Crystal record: RbNaMg2Sb2 (P4mm)

This crystal was derived from RbNaMg2As2 (P4mm) by replacing As by Sb.

We optimised the atoms and lattice with plane-wave r2SCAN in VASP, keeping the symmetry. For comparison we relaxed it with PBEsol (VASP).

Computing times, on virtual CPUs of a shared Intel Xeon server
Method | k-points | One run
r2SCAN (VASP) | 6×6×3 | 1.8 min on 1 CPU
PBEsol (VASP) | 6×6×3 | 26 s on 1 CPU
TPSS (VASP) | 6×6×3 | 1.7 min on 1 CPU
B1WC (VASP) | 3×3×2 | 77 s on 1 CPU
HSE06 (VASP) | 3×3×2 | 82 s on 1 CPU
One run is the wall time to compute the 6-atom cell from scratch, at fixed geometry with those k-points, plus any analysis of its bands, orbitals and charges, which differs between methods.

Spin-orbit coupling is left out of the properties listed below, though the crystal holds Sb. For the thermal conductivity, force constants were fitted to randomly displaced supercells, with k-meshes of their own, for the phonons' Boltzmann equation with three-phonon, four-phonon and isotope scattering. The crystal is perfect, ordered and at its 0 K volume, and conduction and scattering by electrons are left out. With r2SCAN or PBEsol, half of about 90 measured crystals came within a fifth and nine in ten within a factor of 2, not counting the softest and most anharmonic, for which no value is given. Heat that tunnels between modes is added, by Wigner's formula. Where no program gave Born charges under r2SCAN, PBEsol's were used, which in eleven tests changed a value by up to 4%. Where vibrations are sensitive to thermal motion, as here, PBEsol has typically come out a sixth too low. A random alloy can conduct several times less than an ordered one, and tens of times less if its masses differ widely.

The crystal is tetragonal (P4mm). Its primitive cell in JSON:
{"lattice_angstrom": [[4.733, 0.0, 0.0], [0.0, 4.733, 0.0], [0.0, 0.0, 8.607]], "species": ["Na", "Mg", "Mg", "Sb", "Sb", "Rb"], "fractional": [[0.5, 0.5, 0.3287], [0.5, 0.0, 0.6236], [0.0, 0.5, 0.6236], [0.0, 0.0, 0.4209], [0.5, 0.5, 0.8136], [0.0, 0.0, 0.9938]]}

At 0 K, PBEsol finds no imaginary vibration at the zone centre.

Property | r2SCAN | PBEsol
Band gap (eV) | 1.41 | 0.91
Formation energy (eV/atom) | −0.668 | −0.524
Volume per atom (Å³) | 32.13 | 31.10
Mean lattice thermal conductivity at 300 K (W/(m K)) | 1.51 | n/a

In r2SCAN the gap is nearly direct; the valence edge is mainly Sb p; the conduction edge is mainly Sb s and Na s.